Relaxed structures: Pt3In2

In Pt3In2, one Pt atom in 24 was replaced by Be, Rh or Re. All runs used one cell of 40 atoms, in which the atoms and the lattice relaxed.

Be substituting for Pt in Pt3In2 (P63/mmc), 1 in 24, relaxed in r2SCAN:
40
Lattice="5.6138 0 0 -2.8069 4.8534 -0.0216 0 -0.1236 27.8604" pbc="T T T"
Be 0 0.407 0.336
In 2.807 1.558 1.142
Pt -1.377 3.942 1.393
Pt 1.377 3.942 1.393
In 2.807 4.764 3.543
In 0 3.161 3.584
Pt 0 1.537 5.727
Pt -1.414 3.988 5.772
Pt 1.414 3.988 5.772
In 2.807 1.556 5.894
In 0 3.18 8.154
Pt 1.394 0.758 8.279
Pt 4.219 0.758 8.279
Pt 2.807 3.197 8.277
In 0 -0.037 10.492
In 2.807 1.579 10.484
Pt 1.396 0.775 12.69
Pt 4.218 0.775 12.69
Pt 2.807 3.215 12.683
In 0 3.208 12.795
In 2.807 1.595 15.081
Pt 0 1.588 15.192
Pt -1.412 4.028 15.186
Pt 1.412 4.028 15.186
In 0 -0.01 17.406
In 0 3.226 17.391
Pt 0 1.609 19.606
Pt -1.412 4.048 19.595
Pt 1.412 4.048 19.595
In 2.807 1.612 19.727
In 0 3.246 21.983
Pt 1.389 0.811 22.131
Pt 4.225 0.811 22.131
Pt 2.807 3.255 22.098
In 0 -0.017 24.332
In 2.807 1.651 24.288
Pt 1.434 0.787 26.548
Pt 4.18 0.787 26.548
Pt 2.807 3.225 26.573
In 0 3.166 26.823

Be substituting for Pt in Pt3In2 (P63/mmc), 1 in 24, relaxed in PBEsol:
40
Lattice="5.5849 0 0 -2.7925 4.8267 -0.0152 0 -0.0876 27.5445" pbc="T T T"
Be 0 0.685 0.529
In 2.792 1.572 1.177
Pt -1.378 3.953 1.31
Pt 1.378 3.953 1.31
In 0 3.161 3.492
In 2.792 4.754 3.477
Pt 0 1.548 5.652
Pt -1.403 3.98 5.698
Pt 1.403 3.98 5.698
In 2.792 1.564 5.754
Pt 1.389 0.774 8.139
Pt 4.196 0.774 8.139
In 0 3.182 8.077
Pt 2.792 3.196 8.139
In 2.792 1.586 10.35
In 0 -0.022 10.355
Pt 1.39 0.785 12.559
Pt 4.195 0.785 12.559
In 0 3.203 12.605
Pt 2.792 3.208 12.555
In 2.792 1.599 14.949
Pt 0 1.593 14.999
Pt -1.403 4.017 14.996
Pt 1.403 4.017 14.996
In 0 -0.001 17.215
In 0 3.218 17.204
Pt 0 1.608 19.421
Pt -1.403 4.031 19.413
Pt 1.403 4.031 19.413
In 2.792 1.61 19.479
In 0 3.23 21.801
Pt 1.385 0.81 21.88
Pt 4.2 0.81 21.88
Pt 2.792 3.235 21.853
In 0 -0.012 24.082
In 2.792 1.641 24.056
Pt 1.42 0.77 26.31
Pt 4.165 0.77 26.31
Pt 2.792 3.209 26.319
In 0 3.152 26.453

Be substituting for Pt in Pt3In2 (P63/mmc), 1 in 24, relaxed in r2SCAN+rVV10:
40
Lattice="5.5951 0 0 -2.7975 4.8339 -0.0224 0 -0.1287 27.6234" pbc="T T T"
Be 0 0.49 0.398
In 2.798 1.55 1.165
Pt -1.372 3.925 1.355
Pt 1.372 3.925 1.355
In 0 3.134 3.533
In 2.798 4.743 3.5
Pt 0 1.525 5.681
Pt -1.407 3.963 5.718
Pt 1.407 3.963 5.718
In 2.798 1.543 5.799
In 0 3.166 8.105
Pt 1.391 0.752 8.187
Pt 4.204 0.752 8.187
Pt 2.798 3.178 8.185
In 0 -0.041 10.394
In 2.798 1.567 10.386
Pt 1.392 0.768 12.586
Pt 4.203 0.768 12.586
Pt 2.798 3.196 12.578
In 0 3.19 12.653
In 2.798 1.585 14.979
Pt -1.406 4.007 15.047
Pt 1.406 4.007 15.047
Pt 0 1.579 15.054
In 0 3.209 17.246
In 0 -0.015 17.261
Pt -1.406 4.026 19.444
Pt 1.406 4.026 19.444
Pt 0 1.599 19.455
In 2.798 1.6 19.534
In 0 3.227 21.835
Pt 1.386 0.802 21.941
Pt 4.209 0.802 21.941
Pt 2.798 3.234 21.907
In 0 -0.022 24.135
In 2.798 1.642 24.097
Pt 1.429 0.775 26.344
Pt 4.166 0.775 26.344
Pt 2.798 3.209 26.37
In 0 3.147 26.551

Be substituting for Pt in Pt3In2 (P63/mmc), 1 in 24, relaxed in HSE06:
40
Lattice="5.6107 0 0 -2.8054 4.8482 -0.0192 0 -0.1103 27.7732" pbc="T T T"
Be 0 0.459 0.375
In 2.805 1.562 1.144
Pt -1.378 3.944 1.371
Pt 1.378 3.944 1.371
In 2.805 4.757 3.53
In 0 3.172 3.567
Pt 0 1.543 5.709
Pt -1.413 3.992 5.758
Pt 1.413 3.992 5.758
In 2.805 1.563 5.859
In 0 3.186 8.133
Pt 1.395 0.767 8.241
Pt 4.216 0.767 8.241
Pt 2.805 3.203 8.24
In 2.805 1.586 10.449
In 0 -0.03 10.455
Pt 1.395 0.782 12.656
Pt 4.215 0.782 12.656
In 0 3.211 12.746
Pt 2.805 3.219 12.651
In 2.805 1.599 15.043
Pt 0 1.592 15.137
Pt -1.411 4.029 15.133
Pt 1.411 4.029 15.133
In 0 3.228 17.339
In 0 -0.005 17.353
Pt -1.411 4.046 19.546
Pt 1.411 4.046 19.546
Pt 0 1.611 19.556
In 2.805 1.613 19.662
In 0 3.245 21.93
Pt 2.805 3.254 22.029
Pt 1.389 0.813 22.059
Pt 4.222 0.813 22.059
In 2.805 1.652 24.221
In 0 -0.014 24.259
Pt 1.431 0.785 26.482
Pt 4.18 0.785 26.482
Pt 2.805 3.226 26.506
In 0 3.165 26.716

Be substituting for Pt in Pt3In2 (P63/mmc), 1 in 24, relaxed in HISS:
40
Lattice="5.5936 0 0 -2.7968 4.8301 -0.0191 0 -0.1095 27.6793" pbc="T T T"
Be 0 0.471 0.379
In 2.797 1.561 1.13
Pt -1.374 3.934 1.367
Pt 1.374 3.934 1.367
In 2.797 4.732 3.519
In 0 3.164 3.552
Pt 0 1.535 5.68
Pt -1.408 3.974 5.731
Pt 1.408 3.974 5.731
In 2.797 1.554 5.852
In 0 3.173 8.091
Pt 1.39 0.763 8.217
Pt 4.204 0.763 8.217
Pt 2.797 3.19 8.214
In 0 -0.031 10.418
In 2.797 1.578 10.412
Pt 1.391 0.777 12.606
Pt 4.203 0.777 12.606
Pt 2.797 3.205 12.6
In 0 3.198 12.721
In 2.797 1.593 14.975
Pt 0 1.586 15.095
Pt -1.406 4.014 15.09
Pt 1.406 4.014 15.09
In 0 -0.006 17.297
In 0 3.216 17.283
Pt 0 1.604 19.488
Pt -1.407 4.03 19.478
Pt 1.407 4.03 19.478
In 2.797 1.605 19.61
In 0 3.233 21.844
Pt 1.385 0.81 21.992
Pt 4.209 0.81 21.992
Pt 2.797 3.241 21.961
In 2.797 1.647 24.141
In 0 -0.014 24.178
Pt 1.425 0.784 26.39
Pt 4.168 0.784 26.39
Pt 2.797 3.216 26.414
In 0 3.157 26.63

Rh substituting for Pt in Pt3In2 (P63/mmc), 1 in 24, relaxed in r2SCAN:
40
Lattice="5.6022 0 0 -2.8011 4.8648 0.0027 0 0.0152 27.6165" pbc="T T T"
Rh 0 1.613 1.208
In 2.801 1.622 1.195
Pt -1.409 4.06 1.245
Pt 1.409 4.06 1.245
In 0 0.062 3.405
In 0 3.204 3.415
Pt -1.41 4.073 5.618
Pt 1.41 4.073 5.618
Pt 0 1.623 5.65
In 2.801 1.635 5.749
In 0 3.264 8.009
Pt 1.392 0.822 8.144
Pt 4.21 0.822 8.144
Pt 2.801 3.268 8.144
In 0 0.011 10.343
In 2.801 1.637 10.346
Pt 1.391 0.817 12.55
Pt 4.211 0.817 12.55
Pt 2.801 3.265 12.551
In 0 3.254 12.673
In 2.801 1.633 14.938
Pt 0 1.622 15.063
Pt -1.409 4.07 15.063
Pt 1.409 4.07 15.063
In 0 0.011 17.266
In 0 3.252 17.267
Pt 0 1.62 19.468
Pt -1.409 4.068 19.472
Pt 1.409 4.068 19.472
In 2.801 1.63 19.602
In 0 3.247 21.861
Pt 1.389 0.808 21.984
Pt 4.213 0.808 21.984
Pt 2.801 3.258 21.988
In 2.801 1.615 24.186
In 2.801 4.865 24.201
Pt 1.396 0.805 26.4
Pt 4.206 0.805 26.4
Pt 2.801 3.245 26.388
In 0 3.237 26.51

Rh substituting for Pt in Pt3In2 (P63/mmc), 1 in 24, relaxed in PBEsol:
40
Lattice="5.5727 0 0 -2.7863 4.8394 0.0028 0 0.016 27.3945" pbc="T T T"
Rh 0 1.608 1.183
In 2.786 1.615 1.223
Pt -1.4 4.039 1.217
Pt 1.4 4.039 1.217
In 0 0.061 3.38
In 0 3.192 3.391
Pt 0 1.619 5.625
Pt -1.401 4.053 5.597
Pt 1.401 4.053 5.597
In 2.786 1.628 5.664
In 0 3.245 7.984
Pt 1.387 0.818 8.057
Pt 4.186 0.818 8.057
Pt 2.786 3.249 8.057
In 0 0.011 10.26
In 2.786 1.628 10.263
Pt 1.386 0.814 12.47
Pt 4.187 0.814 12.47
In 0 3.237 12.533
Pt 2.786 3.246 12.471
Pt 0 1.615 14.92
In 2.786 1.624 14.857
Pt -1.4 4.048 14.92
Pt 1.4 4.048 14.92
In 0 0.01 17.127
In 0 3.235 17.128
Pt 0 1.613 19.332
Pt -1.4 4.045 19.336
Pt 1.4 4.045 19.336
In 2.786 1.621 19.405
In 0 3.23 21.724
Pt 1.384 0.805 21.784
Pt 4.189 0.805 21.784
Pt 2.786 3.239 21.788
In 2.786 1.607 23.99
In 2.786 4.84 24.005
Pt 1.39 0.803 26.207
Pt 4.182 0.803 26.207
Pt 2.786 3.226 26.197
In 0 3.221 26.261

Rh substituting for Pt in Pt3In2 (P63/mmc), 1 in 24, relaxed in r2SCAN+rVV10:
40
Lattice="5.5814 0 0 -2.7907 4.8468 0.0027 0 0.0153 27.4145" pbc="T T T"
Rh 0 1.609 1.193
In 2.791 1.617 1.216
Pt -1.402 4.045 1.228
Pt 1.402 4.045 1.228
In 0 0.062 3.382
In 0 3.194 3.392
Pt 0 1.62 5.619
Pt -1.404 4.058 5.589
Pt 1.404 4.058 5.589
In 2.791 1.63 5.676
In 0 3.25 7.981
Pt 1.389 0.819 8.074
Pt 4.193 0.819 8.074
Pt 2.791 3.254 8.074
In 0 0.011 10.267
In 2.791 1.63 10.27
Pt 1.388 0.814 12.468
Pt 4.194 0.814 12.468
In 0 3.242 12.55
Pt 2.791 3.252 12.468
Pt 0 1.618 14.943
In 2.791 1.627 14.859
Pt -1.403 4.054 14.943
Pt 1.403 4.054 14.943
In 0 0.01 17.14
In 0 3.24 17.141
Pt 0 1.616 19.335
Pt -1.403 4.052 19.339
Pt 1.403 4.052 19.339
In 2.791 1.624 19.428
In 0 3.234 21.731
Pt 1.385 0.805 21.812
Pt 4.196 0.805 21.812
Pt 2.791 3.244 21.816
In 2.791 1.61 24.008
In 2.791 4.847 24.023
Pt 1.392 0.803 26.215
Pt 4.189 0.803 26.215
Pt 2.791 3.231 26.205
In 0 3.225 26.287

Rh substituting for Pt in Pt3In2 (P63/mmc), 1 in 24, relaxed in HSE06:
40
Lattice="5.5966 0 0 -2.7983 4.8612 0.0033 0 0.0189 27.5445" pbc="T T T"
Rh 0 1.616 1.209
In 2.798 1.623 1.202
Pt -1.408 4.06 1.233
Pt 1.408 4.06 1.233
In 0 0.065 3.393
In 0 3.207 3.405
Pt 0 1.626 5.64
Pt -1.409 4.074 5.613
Pt 1.409 4.074 5.613
In 2.798 1.637 5.724
In 0 3.263 7.995
Pt 1.391 0.824 8.115
Pt 4.205 0.824 8.115
Pt 2.798 3.268 8.116
In 0 0.013 10.315
In 2.798 1.638 10.319
Pt 1.39 0.818 12.524
Pt 4.207 0.818 12.524
Pt 2.798 3.265 12.525
In 0 3.254 12.631
In 2.798 1.633 14.908
Pt 0 1.623 15.016
Pt -1.408 4.069 15.017
Pt 1.408 4.069 15.017
In 0 0.013 17.221
In 0 3.251 17.222
Pt 0 1.62 19.425
Pt -1.408 4.066 19.429
Pt 1.408 4.066 19.429
In 2.798 1.629 19.544
In 0 3.245 21.814
Pt 1.388 0.808 21.919
Pt 4.209 0.808 21.919
Pt 2.798 3.257 21.923
In 2.798 1.616 24.122
In 2.798 4.86 24.14
Pt 1.395 0.805 26.336
Pt 4.201 0.805 26.336
Pt 2.798 3.243 26.331
In 0 3.231 26.441

Rh substituting for Pt in Pt3In2 (P63/mmc), 1 in 24, relaxed in HISS:
40
Lattice="5.5778 0 0 -2.7889 4.8446 0.0033 0 0.019 27.4595" pbc="T T T"
Rh 0 1.612 1.212
In 2.789 1.618 1.183
Pt -1.404 4.048 1.234
Pt 1.404 4.048 1.234
In 0 0.065 3.382
In 0 3.196 3.393
Pt 0 1.621 5.616
Pt -1.404 4.06 5.59
Pt 1.404 4.06 5.59
In 2.789 1.632 5.721
In 0 3.252 7.956
Pt 1.386 0.821 8.095
Pt 4.191 0.821 8.095
Pt 2.789 3.257 8.096
In 0 0.013 10.282
In 2.789 1.632 10.286
Pt 1.385 0.815 12.479
Pt 4.192 0.815 12.479
Pt 2.789 3.253 12.48
In 0 3.242 12.607
In 2.789 1.628 14.846
Pt 0 1.617 14.976
Pt -1.403 4.055 14.976
Pt 1.403 4.055 14.976
In 0 0.013 17.168
In 0 3.24 17.169
Pt 0 1.615 19.36
Pt -1.403 4.051 19.364
Pt 1.403 4.051 19.364
In 2.789 1.623 19.499
In 0 3.234 21.732
Pt 1.383 0.805 21.858
Pt 4.195 0.805 21.858
Pt 2.789 3.245 21.861
In 2.789 1.611 24.049
In 2.789 4.843 24.066
Pt 1.391 0.801 26.249
Pt 4.187 0.801 26.249
Pt 2.789 3.232 26.246
In 0 3.218 26.375

Re substituting for Pt in Pt3In2 (P63/mmc), 1 in 24, relaxed in r2SCAN:
40
Lattice="5.6057 0 0 -2.8028 4.8539 -0.0148 0 -0.0844 27.7355" pbc="T T T"
Re 0 1.46 1.009
In 2.803 1.584 1.25
Pt -1.378 3.977 1.312
Pt 1.378 3.977 1.312
In 0 0.033 3.468
In 0 3.06 3.47
Pt -1.413 3.984 5.642
Pt 1.413 3.984 5.642
Pt 0 1.544 5.735
In 2.803 1.551 5.803
In 0 3.197 8.053
Pt 1.392 0.754 8.202
Pt 4.213 0.754 8.202
Pt 2.803 3.193 8.196
In 2.803 1.569 10.405
In 2.803 4.807 10.391
Pt 1.392 0.761 12.612
Pt 4.214 0.761 12.612
Pt 2.803 3.203 12.605
In 0 3.193 12.721
In 2.803 1.583 14.999
Pt 0 1.574 15.119
Pt -1.41 4.015 15.111
Pt 1.41 4.015 15.111
In 0 -0.033 17.33
In 0 3.208 17.32
Pt 0 1.585 19.525
Pt -1.41 4.027 19.526
Pt 1.41 4.027 19.526
In 2.803 1.591 19.664
In 0 3.207 21.911
Pt 2.803 3.212 22.039
Pt 1.385 0.77 22.052
Pt 4.221 0.77 22.052
In 2.803 1.574 24.234
In 0 -0.04 24.268
Pt 2.803 3.208 26.441
Pt 1.396 0.806 26.511
Pt 4.209 0.806 26.511
In 0 3.285 26.535

Re substituting for Pt in Pt3In2 (P63/mmc), 1 in 24, relaxed in PBEsol:
40
Lattice="5.5772 0 0 -2.7886 4.8308 -0.0096 0 -0.0551 27.4942" pbc="T T T"
Re 0 1.492 1.008
In 2.789 1.592 1.281
Pt -1.37 3.977 1.27
Pt 1.37 3.977 1.27
In 0 0.052 3.432
In 0 3.082 3.444
Pt -1.404 3.993 5.62
Pt 1.404 3.993 5.62
Pt 0 1.565 5.699
In 2.789 1.571 5.711
In 0 3.199 8.024
Pt 1.388 0.77 8.107
Pt 4.189 0.77 8.107
Pt 2.789 3.194 8.102
In 2.789 1.58 10.314
In 2.789 4.801 10.304
Pt 1.387 0.775 12.523
Pt 4.191 0.775 12.523
Pt 2.789 3.202 12.519
In 0 3.194 12.573
In 2.789 1.589 14.91
Pt 0 1.582 14.969
Pt -1.401 4.009 14.963
Pt 1.401 4.009 14.963
In 0 -0.021 17.181
In 0 3.204 17.174
Pt 0 1.589 19.381
Pt -1.401 4.016 19.384
Pt 1.401 4.016 19.384
In 2.789 1.594 19.457
Pt 1.38 0.776 21.842
Pt 4.197 0.776 21.842
In 0 3.2 21.769
Pt 2.789 3.203 21.833
In 2.789 1.573 24.031
In 0 -0.033 24.06
Pt 2.789 3.194 26.243
Pt 1.393 0.798 26.307
Pt 4.185 0.798 26.307
In 0 3.261 26.254

Re substituting for Pt in Pt3In2 (P63/mmc), 1 in 24, relaxed in r2SCAN+rVV10:
40
Lattice="5.586 0 0 -2.793 4.8376 -0.0124 0 -0.0707 27.5278" pbc="T T T"
Re 0 1.48 1.008
In 2.793 1.585 1.271
Pt -1.373 3.973 1.286
Pt 1.373 3.973 1.286
In 0 0.041 3.439
In 0 3.066 3.446
Pt -1.407 3.98 5.611
Pt 1.407 3.98 5.611
Pt 0 1.551 5.7
In 2.793 1.555 5.729
In 0 3.19 8.024
Pt 1.39 0.757 8.131
Pt 4.196 0.757 8.131
Pt 2.793 3.185 8.124
In 2.793 1.57 10.327
In 2.793 4.796 10.315
Pt 1.388 0.766 12.527
Pt 4.198 0.766 12.527
Pt 2.793 3.197 12.521
In 0 3.189 12.597
In 2.793 1.584 14.918
Pt 0 1.577 14.998
Pt -1.403 4.008 14.991
Pt 1.403 4.008 14.991
In 0 -0.025 17.201
In 0 3.205 17.192
Pt 0 1.589 19.391
Pt -1.403 4.021 19.392
Pt 1.403 4.021 19.392
In 2.793 1.594 19.489
In 0 3.204 21.781
Pt 1.381 0.776 21.879
Pt 4.205 0.776 21.879
Pt 2.793 3.207 21.868
In 0 -0.034 24.088
In 2.793 1.574 24.057
Pt 1.394 0.799 26.324
Pt 4.192 0.799 26.324
Pt 2.793 3.197 26.258
In 0 3.267 26.296

Re substituting for Pt in Pt3In2 (P63/mmc), 1 in 24, relaxed in HSE06:
40
Lattice="5.6013 0 0 -2.8006 4.8507 -0.0122 0 -0.0697 27.6534" pbc="T T T"
Re 0 1.472 0.999
In 2.801 1.584 1.26
Pt -1.379 3.981 1.3
Pt 1.379 3.981 1.3
In 0 0.042 3.452
In 0 3.071 3.458
Pt -1.412 3.988 5.636
Pt 1.412 3.988 5.636
Pt 0 1.551 5.717
In 2.801 1.557 5.772
In 0 3.197 8.034
Pt 1.392 0.758 8.167
Pt 4.209 0.758 8.167
Pt 2.801 3.194 8.163
In 2.801 1.573 10.373
In 2.801 4.808 10.36
Pt 1.391 0.765 12.582
Pt 4.21 0.765 12.582
Pt 2.801 3.205 12.575
In 0 3.195 12.675
In 2.801 1.589 14.963
Pt 0 1.581 15.068
Pt -1.408 4.02 15.061
Pt 1.408 4.02 15.061
In 0 -0.025 17.279
In 0 3.215 17.271
Pt 0 1.593 19.477
Pt -1.409 4.032 19.48
Pt 1.409 4.032 19.48
In 2.801 1.598 19.603
In 0 3.216 21.86
Pt 1.383 0.78 21.983
Pt 4.218 0.78 21.983
Pt 2.801 3.22 21.972
In 0 -0.039 24.202
In 2.801 1.579 24.166
Pt 1.395 0.816 26.44
Pt 4.207 0.816 26.44
Pt 2.801 3.214 26.393
In 0 3.297 26.446

Re substituting for Pt in Pt3In2 (P63/mmc), 1 in 24, relaxed in HISS:
40
Lattice="5.5824 0 0 -2.7912 4.8343 -0.0128 0 -0.073 27.5746" pbc="T T T"
Re 0 1.466 0.994
In 2.791 1.58 1.24
Pt -1.375 3.97 1.304
Pt 1.375 3.97 1.304
In 0 0.043 3.443
In 0 3.057 3.448
Pt -1.407 3.973 5.615
Pt 1.407 3.973 5.615
Pt 0 1.543 5.695
In 2.791 1.55 5.772
In 0 3.187 7.997
Pt 1.387 0.756 8.15
Pt 4.195 0.756 8.15
Pt 2.791 3.184 8.145
In 2.791 1.568 10.344
In 2.791 4.792 10.331
Pt 1.386 0.761 12.54
Pt 4.196 0.761 12.54
Pt 2.791 3.194 12.534
In 0 3.183 12.654
In 2.791 1.582 14.906
Pt 0 1.573 15.031
Pt -1.403 4.004 15.023
Pt 1.403 4.004 15.023
In 0 -0.029 17.23
In 0 3.201 17.221
Pt 0 1.583 19.415
Pt -1.404 4.014 19.418
Pt 1.404 4.014 19.418
In 2.791 1.587 19.561
In 0 3.199 21.782
Pt 1.379 0.773 21.925
Pt 4.204 0.773 21.925
Pt 2.791 3.204 21.914
In 0 -0.044 24.133
In 2.791 1.57 24.096
Pt 2.791 3.202 26.316
Pt 1.389 0.814 26.356
Pt 4.193 0.814 26.356
In 0 3.29 26.387
